Trigonal NaGaIn2F6 from first principles

This crystal was derived from NaScIn2Cl6 (R3) by replacing Sc by Ga, then replacing Cl by F.

Our DFT code relaxed the cell in r2SCAN, with our DFT code's soft PAW datasets, plane waves to 500 eV, Gaussian smearing of 0.02 eV. A copy was also relaxed with the hybrid HSE06 (VASP), PBEsol (our DFT code) and the machine-learned potential PET-MAD-S 1.6.

Computing times, on virtual CPUs of a shared AMD EPYC server
Method | k-points | One run
r2SCAN (our DFT code) | 5×5×5 | 29 s on 1 CPU
PBEsol (our DFT code) | 5×5×5 | 13 s on 1 CPU
r2SCAN+SOC (our DFT code) | 5×5×5 | 53 s on 1 CPU
DD-PBE0 (our DFT code) | 3×3×3 | 43 s on 1 CPU
HSE06 (VASP) | 3×3×3 | not given
PET-MAD-S 1.6 | n/a | under 1 s on 1 CPU
One run is the wall time to compute the 10-atom cell from scratch, at fixed geometry with those k-points, plus any analysis of its bands, orbitals and charges, which differs between methods. One run of DD-PBE0 (our DFT code) leaves out the run for its permittivity. Semilocal runs correct the energies, forces and stresses of HSE06 (VASP) for a coarse k-mesh, and a single run's time leaves them out.

To within 0.02 Å, the relaxed crystal has the higher symmetry Fm-3m. In a test of crystals so near a higher symmetry, about one in twenty had stopped over 1 meV per atom short of its minimum. The HSE06 k-mesh is coarse, which can put its gap about 0.05 eV off.

Band gap (eV): r2SCAN gives 3.47, HSE06 gives 4.19, PBEsol gives 3.07
Formation energy (eV/atom): r2SCAN gives −2.501, HSE06 gives −2.382, PBEsol gives −2.275, PET-MAD-S 1.6 gives −2.521
Volume per atom (Å³): r2SCAN gives 14.79, HSE06 gives 15.36, PBEsol gives 14.77, PET-MAD-S 1.6 gives 14.87
Bulk modulus (GPa): PBEsol gives 49, PET-MAD-S 1.6 gives 53
Harmonic-mean electron mass (m_e): r2SCAN gives 0.469, HSE06 gives 0.471, PBEsol gives 0.458
Harmonic-mean hole mass (m_e): r2SCAN gives 1.88, HSE06 gives 1.82, PBEsol gives 1.87

In r2SCAN the gap is direct; the valence edge is mainly In s and F p; the conduction edge is mainly In p.

At 0 K, r2SCAN finds a vibration that is very soft or unstable, though HSE06 finds no imaginary vibration at the zone centre.

The crystal is trigonal, R-3m (No. 166, hexagonal axes), with a = 5.933 Å, c = 14.558 Å. Its sites are Na 3a (0, 0, 0); F 18h (0.1819, 0.3638, 0.0912); Ga 3b (0, 0, 1/2); In 6c (0, 0, 0.2497). Na has 6 F at 2.29 Å; Ga has 6 F at 1.90 Å.